Relaxed structures: Ge2SiN4

Biaxial strain was applied to Ge2SiN4 in the (111) plane. Positive strain is tensile. Indices refer to the conventional cell of the ordered crystal (Fd-3m). The atoms and the rest of the lattice relaxed, so that the only stress is the imposed one.

Ge2SiN4 (Fd-3m), relaxed in r2SCAN:
{"group": "Fd-3m", "origin": 2, "cell": {"a": 8.056}, "sites": [["Ge", "16c", 0, 0, 0], ["N", "32e", 0.0037, 0.0037, 0.2463], ["Si", "8b", 0.125, 0.125, 0.625]]}

Ge2SiN4 (Fd-3m), +1% biaxial strain in the (111) plane, relaxed in r2SCAN:
{"group": "R-3m", "cell": {"a": 5.754, "c": 13.915}, "sites": [["Ge", "3a", 0, 0, 0], ["Ge", "9d", 0, 0.5, 0.5], ["N", "6c", 0, 0, 0.2462], ["N", "18h", 0.01, 0.505, 0.7513], ["Si", "6c", 0, 0, 0.3753]]}

Ge2SiN4 (Fd-3m), +1% biaxial strain in the (111) plane, relaxed in PBEsol:
{"group": "R-3m", "cell": {"a": 5.765, "c": 13.938}, "sites": [["Ge", "3a", 0, 0, 0], ["Ge", "9d", 0, 0.5, 0.5], ["N", "6c", 0, 0, 0.2462], ["N", "18h", 0.0098, 0.5049, 0.7513], ["Si", "6c", 0, 0, 0.3753]]}

Ge2SiN4 (Fd-3m), +2% biaxial strain in the (111) plane, relaxed in r2SCAN:
{"group": "R-3m", "cell": {"a": 5.811, "c": 13.877}, "sites": [["Ge", "3a", 0, 0, 0], ["Ge", "9d", 0, 0.5, 0.5], ["N", "6c", 0, 0, 0.2462], ["N", "18h", 0.0103, 0.5051, 0.7514], ["Si", "6c", 0, 0, 0.3755]]}

Ge2SiN4 (Fd-3m), +2% biaxial strain in the (111) plane, relaxed in PBEsol:
{"group": "R-3m", "cell": {"a": 5.822, "c": 13.896}, "sites": [["Ge", "3a", 0, 0, 0], ["Ge", "9d", 0, 0.5, 0.5], ["N", "6c", 0, 0, 0.2461], ["N", "18h", 0.0101, 0.505, 0.7514], ["Si", "6c", 0, 0, 0.3756]]}

Ge2SiN4 (Fd-3m), +3% biaxial strain in the (111) plane, relaxed in r2SCAN:
{"group": "R-3m", "cell": {"a": 5.868, "c": 13.841}, "sites": [["Ge", "3a", 0, 0, 0], ["Ge", "9d", 0, 0.5, 0.5], ["N", "6c", 0, 0, 0.2461], ["N", "18h", 0.0106, 0.5053, 0.7516], ["Si", "6c", 0, 0, 0.3757]]}

Ge2SiN4 (Fd-3m), +3% biaxial strain in the (111) plane, relaxed in PBEsol:
{"group": "R-3m", "cell": {"a": 5.879, "c": 13.856}, "sites": [["Ge", "3a", 0, 0, 0], ["Ge", "9d", 0, 0.5, 0.5], ["N", "6c", 0, 0, 0.246], ["N", "18h", 0.0103, 0.5052, 0.7515], ["Si", "6c", 0, 0, 0.3758]]}

Ge2SiN4 (Fd-3m), +3% biaxial strain in the (111) plane, other dimensions held, relaxed in r2SCAN:
{"group": "R-3m", "cell": {"a": 5.868, "c": 13.954}, "sites": [["Ge", "3a", 0, 0, 0], ["Ge", "9d", 0, 0.5, 0.5], ["N", "6c", 0, 0, 0.2461], ["N", "18h", 0.0108, 0.5054, 0.7515], ["Si", "6c", 0, 0, 0.3755]]}

Ge2SiN4 (Fd-3m), +3% biaxial strain in the (111) plane, other dimensions held, relaxed in PBEsol:
{"group": "R-3m", "cell": {"a": 5.879, "c": 13.98}, "sites": [["Ge", "3a", 0, 0, 0], ["Ge", "9d", 0, 0.5, 0.5], ["N", "6c", 0, 0, 0.2461], ["N", "18h", 0.0106, 0.5053, 0.7515], ["Si", "6c", 0, 0, 0.3756]]}
